Relaxed structures from a DFT study of interstitial B in GeSe (Pnma)

They can include metastable forms and reference structures, such as a clean host or a free molecule. Learned potentials proposed many of the starting structures, and made any amorphous part.

A periodic cell (1 B, 24 Ge and 24 Se atoms, net moment 1 μB), relaxed in DD-RSH-CAM:
49
Lattice="0 -3.7969 -9.0978 0 -11.3908 0 -10.9665 0 -4.5489" pbc="T T T"
Ge -9.668 -10.457 -13.026
Ge -9.632 -6.456 -12.988
B -9.064 -14.174 -12.422
Se -9.253 -8.461 -11.411
Se -9.023 -12.419 -11.328
Se -8.985 -4.537 -11.284
Ge -6.758 -8.46 -10.786
Ge -6.557 -12.259 -10.652
Ge -6.519 -4.649 -10.599
Se -7.085 -10.336 -9.077
Se -3.709 -8.682 -9.097
Se -3.655 -12.485 -9.033
Se -7.076 -6.61 -9.036
Se -3.657 -4.827 -9.014
Se -6.985 -2.743 -8.931
Ge -9.598 -6.55 -8.66
Ge -9.61 -10.367 -8.645
Ge -9.547 -2.755 -8.646
Ge -0.084 -14.242 -8.543
Ge -4.018 -10.575 -7.387
Ge -3.98 -6.778 -7.367
Ge -4.025 -2.95 -7.339
Se -9.377 -12.238 -6.927
Se -9.428 -8.465 -6.945
Se -9.377 -4.666 -6.942
Se -1.55 -10.519 -6.769
Se -1.57 -6.71 -6.671
Se -1.563 -2.961 -6.593
Ge -6.98 -8.459 -6.261
Ge -6.916 -4.636 -6.328
Ge -6.955 -12.176 -6.24
Ge -1.297 -12.325 -4.989
Ge -1.368 -8.624 -5.036
Ge -1.477 -4.941 -4.709
Se -4.044 -4.83 -4.732
Se -3.829 -12.41 -4.622
Se -3.91 -8.643 -4.648
Se -7.241 -6.545 -4.62
Se -7.213 -2.743 -4.632
Se -7.393 -10.338 -4.504
Ge -4.299 -6.708 -3.029
Ge -4.272 -2.958 -2.984
Ge -4.182 -10.519 -2.926
Se -1.77 -6.636 -2.602
Se -1.79 -2.995 -2.487
Se -1.703 -10.488 -2.371
Ge -1.328 -4.852 -0.82
Ge -1.252 -8.539 -0.706
Ge -1.255 -1.008 -0.719

A periodic cell (1 B, 24 Ge and 24 Se atoms, charge -1), relaxed in DD-RSH-CAM:
49
Lattice="0 -3.7969 -9.0978 0 -11.3908 0 -10.9665 0 -4.5489" pbc="T T T"
Ge -9.652 -6.431 -13.002
Se -9.274 -12.602 -11.979
Se -9.317 -8.724 -11.256
Ge -6.868 -12.332 -10.904
Se -9.504 -5.044 -10.883
Ge -6.833 -8.59 -10.8
Ge -6.826 -4.784 -10.674
Ge -1.246 -8.509 -9.599
Ge -1.481 -4.604 -9.434
Se -4.342 -4.669 -9.26
Se -3.806 -8.531 -9.153
Se -7.269 -2.76 -9.161
Se -3.817 -12.313 -9.123
Se -7.173 -10.458 -9.124
Se -7.068 -6.758 -9.022
Ge -9.576 -6.633 -8.838
Ge -9.749 -2.92 -8.587
Ge -9.624 -10.188 -8.437
Ge -4.331 -6.597 -7.554
Ge -4.258 -10.441 -7.514
Ge -4.507 -2.803 -7.538
Se -9.108 -12.254 -6.955
Se -9.299 -4.782 -6.976
Se -1.819 -10.426 -6.773
Se -1.857 -6.618 -6.812
Se -1.981 -2.843 -6.803
Se -9.407 -8.684 -6.364
Ge -6.803 -4.635 -6.278
Ge -6.601 -12.307 -6.229
Ge -5.847 -8.387 -5.91
Ge -1.378 -8.49 -5.191
Ge -1.497 -12.348 -5.114
Ge -1.478 -4.691 -5.13
Ge -9.941 -11.617 -4.728
B -8.899 -9.809 -4.672
Se -6.929 -10.328 -4.623
Se -6.978 -6.485 -4.554
Se -7.18 -2.768 -4.584
Se -3.88 -4.747 -4.376
Se -3.888 -12.327 -4.323
Se -3.833 -8.589 -4.318
Ge -9.491 -6.56 -4.085
Ge -4.124 -6.617 -2.64
Ge -4.031 -2.88 -2.642
Ge -4.17 -10.529 -2.499
Se -1.684 -10.471 -2.163
Se -1.609 -6.61 -2.239
Se -1.517 -2.757 -2.109
Ge -1.049 -8.526 -0.623

A periodic cell (1 B, 24 Ge and 24 Se atoms, charge -1), relaxed in DD-RSH-CAM:
49
Lattice="0 -3.7969 -9.0978 0 -11.3908 0 -10.9665 0 -4.5489" pbc="T T T"
Ge -9.757 -10.43 -12.968
Ge -9.705 -6.345 -12.864
B -9.04 -14.139 -12.392
Se -9.258 -8.414 -11.366
Se -8.956 -12.373 -11.307
Se -8.845 -4.47 -11.221
Ge -6.744 -8.44 -10.772
Ge -6.494 -12.226 -10.617
Ge -6.387 -4.612 -10.532
Se -7.066 -10.307 -9.053
Se -3.771 -8.754 -9.111
Se -3.536 -12.531 -9.029
Se -7.047 -6.583 -9.013
Se -3.45 -4.869 -9.007
Se -6.904 -2.694 -8.865
Ge -9.619 -10.312 -8.702
Ge -9.597 -6.492 -8.729
Ge -9.489 -2.687 -8.702
Ge -0.057 -14.281 -8.496
Ge -3.994 -10.655 -7.389
Ge -3.944 -6.793 -7.395
Ge -3.915 -3.025 -7.354
Se -9.385 -12.172 -6.961
Se -9.45 -8.417 -7.007
Se -9.483 -4.61 -7.001
Se -1.541 -10.569 -6.724
Se -1.574 -6.78 -6.689
Se -1.509 -2.981 -6.543
Ge -7.036 -4.584 -6.363
Ge -7.015 -8.402 -6.287
Ge -6.98 -12.135 -6.236
Ge -1.413 -8.644 -4.999
Ge -1.307 -12.375 -4.922
Se -4.175 -4.869 -4.877
Se -3.96 -8.713 -4.674
Se -7.341 -6.498 -4.657
Se -7.317 -2.702 -4.651
Se -3.845 -12.406 -4.616
Ge -1.599 -4.97 -4.64
Se -7.4 -10.284 -4.514
Ge -4.429 -6.729 -3.146
Ge -4.39 -3.012 -3.079
Ge -4.066 -10.538 -2.855
Se -1.952 -6.714 -2.63
Se -1.969 -3.116 -2.573
Se -1.604 -10.491 -2.34
Ge -1.437 -4.944 -0.897
Ge -0.971 -1.119 -0.71
Ge -1.104 -8.497 -0.611

A periodic cell (24 Ge and 24 Se atoms), relaxed in HSE06:
48
Lattice="0 -3.7969 -9.0978 0 -11.3908 0 -10.9665 0 -4.5489" pbc="T T T"
Se -9.316 -12.318 -11.42
Se -9.32 -8.522 -11.427
Se -9.343 -4.722 -11.44
Ge -6.851 -12.294 -10.808
Ge -6.855 -8.488 -10.798
Ge -6.88 -4.698 -10.809
Ge -1.361 -12.387 -9.591
Ge -1.355 -8.596 -9.592
Ge -1.33 -4.792 -9.609
Se -7.168 -10.408 -9.13
Se -7.191 -6.6 -9.127
Se -7.192 -2.808 -9.134
Se -3.818 -12.418 -9.01
Se -3.817 -8.616 -9.013
Se -3.793 -4.818 -9.012
Ge -9.619 -10.415 -8.531
Ge -9.637 -6.663 -8.496
Ge -9.641 -2.848 -8.523
Ge -4.159 -10.526 -7.342
Ge -4.153 -6.719 -7.348
Ge -4.138 -2.935 -7.336
Se -9.288 -12.316 -6.858
Se -9.24 -8.539 -6.827
Se -9.283 -4.743 -6.844
Se -1.697 -10.494 -6.714
Se -1.692 -6.701 -6.711
Se -1.678 -2.906 -6.713
Ge -6.817 -12.299 -6.228
Ge -6.77 -8.498 -6.198
Ge -6.813 -4.698 -6.223
Ge -1.347 -12.388 -5.041
Ge -1.386 -8.593 -5.031
Ge -1.35 -4.803 -5.033
Se -7.173 -2.807 -4.554
Se -3.81 -12.414 -4.463
Se -7.162 -10.413 -4.548
Se -3.852 -8.62 -4.473
Se -7.156 -6.599 -4.539
Se -3.817 -4.817 -4.46
Ge -9.641 -10.408 -4.015
Ge -9.635 -6.626 -4
Ge -9.647 -2.836 -4.009
Ge -4.162 -10.531 -2.784
Ge -4.172 -6.727 -2.791
Ge -4.147 -2.929 -2.783
Se -1.687 -10.488 -2.177
Se -1.699 -6.702 -2.169
Se -1.677 -2.905 -2.172

A periodic cell (24 Ge and 24 Se atoms), relaxed in DD-RSH-CAM:
48
Lattice="0 -3.7969 -9.0978 0 -11.3908 0 -10.9665 0 -4.5489" pbc="T T T"
Se -9.319 -12.314 -11.423
Se -9.324 -8.519 -11.427
Se -9.348 -4.721 -11.441
Ge -6.843 -12.291 -10.813
Ge -6.847 -8.485 -10.803
Ge -6.873 -4.693 -10.814
Ge -1.348 -12.387 -9.599
Ge -1.341 -8.597 -9.6
Ge -1.314 -4.791 -9.618
Se -7.169 -10.406 -9.133
Se -7.192 -6.596 -9.128
Se -7.195 -2.804 -9.135
Se -3.819 -12.42 -9.023
Se -3.817 -8.615 -9.028
Se -3.79 -4.819 -9.026
Ge -9.63 -10.414 -8.532
Ge -9.65 -6.659 -8.499
Ge -9.655 -2.846 -8.527
Ge -4.172 -10.527 -7.356
Ge -4.166 -6.721 -7.36
Ge -4.15 -2.937 -7.346
Se -9.287 -12.317 -6.858
Se -9.24 -8.536 -6.829
Se -9.285 -4.739 -6.843
Se -1.699 -10.495 -6.724
Se -1.693 -6.699 -6.724
Se -1.678 -2.908 -6.726
Ge -6.806 -12.294 -6.23
Ge -6.754 -8.495 -6.198
Ge -6.801 -4.694 -6.224
Ge -1.334 -12.39 -5.052
Ge -1.374 -8.592 -5.042
Ge -1.337 -4.803 -5.042
Se -7.176 -2.802 -4.553
Se -3.807 -12.414 -4.475
Se -7.159 -10.412 -4.539
Se -3.854 -8.624 -4.484
Se -7.155 -6.598 -4.536
Se -3.816 -4.817 -4.472
Ge -9.653 -10.404 -4.022
Ge -9.649 -6.621 -4.006
Ge -9.662 -2.835 -4.014
Ge -4.172 -10.535 -2.789
Ge -4.182 -6.728 -2.799
Ge -4.156 -2.93 -2.79
Se -1.684 -10.488 -2.19
Se -1.695 -6.703 -2.181
Se -1.673 -2.905 -2.184
